Triclinic Ba4Ca4Ga3Sn from first principles

This crystal was modelled from BaCaGa (C2/m) by replacing 25% of the Ga by Sn in an ordered pattern.

The geometry is from r2SCAN (500 eV cutoff). Values from PBEsol and the machine-learned potential PET-OMAD-S follow a separate relaxation.

Computing times, on virtual CPUs of a shared AMD EPYC server
Method | k-points | One run
r2SCAN | 5×5×5 | 3.5 min on 2 CPUs
PBEsol | 5×5×5 | 3.2 min on 1 CPU
PET-OMAD-S | n/a | under 1 s on 1 CPU
One run is the wall time to compute the 12-atom cell from scratch, at fixed geometry with those k-points, plus any analysis of its bands, orbitals and charges, which differs between methods.

The density of states is a broadened average over interpolated bands, and can be 20% or more from the value at the Fermi level itself.

The crystal is triclinic (P1). Its primitive cell in extended XYZ format, in Å:
12
Lattice="-7.4144 1.9874 -0.0388 -0.0021 7.9419 -0.0007 2.2361 3.971 -7.5269" pbc="T T T"
Ca -4.467 5.915 -3.307
Ca -4.455 9.97 -3.309
Ca -0.736 7.995 -4.207
Ca -0.74 3.92 -4.194
Sn 1.469 5.952 -5.303
Ga 1.47 9.932 -5.302
Ga -6.643 7.953 -2.275
Ga -6.657 3.962 -2.262
Ba -3.461 5.945 -7.069
Ba -3.498 9.943 -7.083
Ba -1.676 7.914 -0.546
Ba -1.689 4 -0.541

Property | Method and value
Formation energy (eV/atom) | r2SCAN gives −0.378, PBEsol gives −0.352, PET-OMAD-S gives −0.335
Volume per atom (Å³) | r2SCAN gives 36.99, PBEsol gives 34.65, PET-OMAD-S gives 34.99
Bulk modulus (GPa) | PBEsol gives 22
Density of states within 0.4 eV of E_F (states/eV per atom) | r2SCAN gives 0.69, PBEsol gives 0.74
Shear modulus (GPa) | PBEsol gives 13
Debye temperature from elasticity (K) | PBEsol gives 177

It has no band gap in r2SCAN.

At 0 K, r2SCAN finds no imaginary vibration at the zone centre, though PET-OMAD-S finds a vibration that is very soft or unstable.